Relaxed structures: Al5P2As3

Hydrostatic pressure was applied to Al5P2As3. The atoms and the lattice relaxed at each pressure.

Al5P2As3 (I-4m2), relaxed in HSE06 (VASP):
{"group": "I-4m2", "cell": {"a": 3.956, "c": 27.944}, "sites": [["Al", "2d", 0, 0.5, 0.75], ["Al", "4f", 0, 0.5, 0.1542], ["Al", "4f", 0, 0.5, 0.5515], ["As", "2b", 0, 0, 0.5], ["As", "4e", 0, 0, 0.1028], ["P", "4e", 0, 0, 0.2979]]}

Al5P2As3 (I-4m2), at 1 GPa, relaxed in HSE06 (VASP):
{"group": "I-4m2", "cell": {"a": 3.94, "c": 27.832}, "sites": [["Al", "2c", 0, 0.5, 0.25], ["Al", "4f", 0, 0.5, 0.0515], ["Al", "4f", 0, 0.5, 0.6542], ["As", "2a", 0, 0, 0], ["As", "4e", 0, 0, 0.3972], ["P", "4e", 0, 0, 0.2021]]}

Al5P2As3 (I-4m2), at 1 GPa, relaxed in PBEsol (VASP):
{"group": "I-4m2", "cell": {"a": 3.944, "c": 27.811}, "sites": [["Al", "2d", 0, 0.5, 0.75], ["Al", "4f", 0, 0.5, 0.1545], ["Al", "4f", 0, 0.5, 0.5515], ["As", "2b", 0, 0, 0.5], ["As", "4e", 0, 0, 0.103], ["P", "4e", 0, 0, 0.2977]]}

Al5P2As3 (I-4m2), at 1 GPa, relaxed in r2SCAN (VASP):
{"group": "I-4m2", "cell": {"a": 3.942, "c": 27.825}, "sites": [["Al", "2d", 0, 0.5, 0.75], ["Al", "4f", 0, 0.5, 0.1542], ["Al", "4f", 0, 0.5, 0.5514], ["As", "2b", 0, 0, 0.5], ["As", "4e", 0, 0, 0.1028], ["P", "4e", 0, 0, 0.2979]]}

Al5P2As3 (I-4m2), at 2 GPa, relaxed in HSE06 (VASP):
{"group": "I-4m2", "cell": {"a": 3.925, "c": 27.726}, "sites": [["Al", "2d", 0, 0.5, 0.75], ["Al", "4f", 0, 0.5, 0.1542], ["Al", "4f", 0, 0.5, 0.5515], ["As", "2b", 0, 0, 0.5], ["As", "4e", 0, 0, 0.1028], ["P", "4e", 0, 0, 0.2979]]}

Al5P2As3 (I-4m2), at 2 GPa, relaxed in PBEsol (VASP):
{"group": "I-4m2", "cell": {"a": 3.929, "c": 27.699}, "sites": [["Al", "2d", 0, 0.5, 0.75], ["Al", "4f", 0, 0.5, 0.1545], ["Al", "4f", 0, 0.5, 0.5515], ["As", "2b", 0, 0, 0.5], ["As", "4e", 0, 0, 0.103], ["P", "4e", 0, 0, 0.2977]]}

Al5P2As3 (I-4m2), at 2 GPa, relaxed in r2SCAN (VASP):
{"group": "I-4m2", "cell": {"a": 3.927, "c": 27.718}, "sites": [["Al", "2d", 0, 0.5, 0.75], ["Al", "4f", 0, 0.5, 0.1542], ["Al", "4f", 0, 0.5, 0.5514], ["As", "2b", 0, 0, 0.5], ["As", "4e", 0, 0, 0.1028], ["P", "4e", 0, 0, 0.2979]]}

Al5P2As3 (I-4m2), at 4 GPa, relaxed in HSE06 (VASP):
{"group": "I-4m2", "cell": {"a": 3.898, "c": 27.528}, "sites": [["Al", "2d", 0, 0.5, 0.75], ["Al", "4f", 0, 0.5, 0.1543], ["Al", "4f", 0, 0.5, 0.5515], ["As", "2b", 0, 0, 0.5], ["As", "4e", 0, 0, 0.1029], ["P", "4e", 0, 0, 0.2979]]}

Al5P2As3 (I-4m2), at 4 GPa, relaxed in PBEsol (VASP):
{"group": "I-4m2", "cell": {"a": 3.9, "c": 27.489}, "sites": [["Al", "2d", 0, 0.5, 0.75], ["Al", "4f", 0, 0.5, 0.1545], ["Al", "4f", 0, 0.5, 0.5515], ["As", "2b", 0, 0, 0.5], ["As", "4e", 0, 0, 0.103], ["P", "4e", 0, 0, 0.2977]]}

Al5P2As3 (I-4m2), at 4 GPa, relaxed in r2SCAN (VASP):
{"group": "I-4m2", "cell": {"a": 3.9, "c": 27.519}, "sites": [["Al", "2d", 0, 0.5, 0.75], ["Al", "4f", 0, 0.5, 0.1543], ["Al", "4f", 0, 0.5, 0.5515], ["As", "2b", 0, 0, 0.5], ["As", "4e", 0, 0, 0.1028], ["P", "4e", 0, 0, 0.2979]]}
